Relaxed structures: MgZn2O3

Biaxial strain was applied to MgZn2O3 in the (001) plane. Positive strain is tensile. The atoms and the rest of the lattice relaxed, so that the only stress is the imposed one.

MgZn2O3 (Imm2), +1% biaxial strain in the (001) plane, relaxed in PBE (VASP):
{"group": "Imm2", "cell": {"a": 3.31, "b": 9.897, "c": 4.529}, "sites": [["Mg", "2a", 0, 0, 0.9966], ["O", "2b", 0, 0.5, 0.2549], ["O", "4d", 0, 0.165, 0.2481], ["Zn", "4d", 0, 0.3334, 0.0012]]}

MgZn2O3 (Imm2), +2% biaxial strain in the (001) plane, relaxed in PBE (VASP):
{"group": "Imm2", "cell": {"a": 3.343, "b": 9.995, "c": 4.458}, "sites": [["Mg", "2a", 0, 0, 0.9964], ["O", "2b", 0, 0.5, 0.2548], ["O", "4d", 0, 0.165, 0.2481], ["Zn", "4d", 0, 0.3333, 0.0013]]}

MgZn2O3 (Imm2), +3% biaxial strain in the (001) plane, relaxed in PBE (VASP):
{"group": "Imm2", "cell": {"a": 3.376, "b": 10.093, "c": 4.384}, "sites": [["Mg", "2a", 0, 0, 0.9963], ["O", "2b", 0, 0.5, 0.2548], ["O", "4d", 0, 0.165, 0.2482], ["Zn", "4d", 0, 0.3331, 0.0013]]}

MgZn2O3 (Imm2), +3% biaxial strain in the (001) plane, other dimensions held, relaxed in PBE (VASP):
{"group": "Imm2", "cell": {"a": 3.376, "b": 10.093, "c": 4.599}, "sites": [["Mg", "2a", 0, 0, 0.9965], ["O", "2b", 0, 0.5, 0.2542], ["O", "4d", 0, 0.1652, 0.2483], ["Zn", "4d", 0, 0.3333, 0.0013]]}
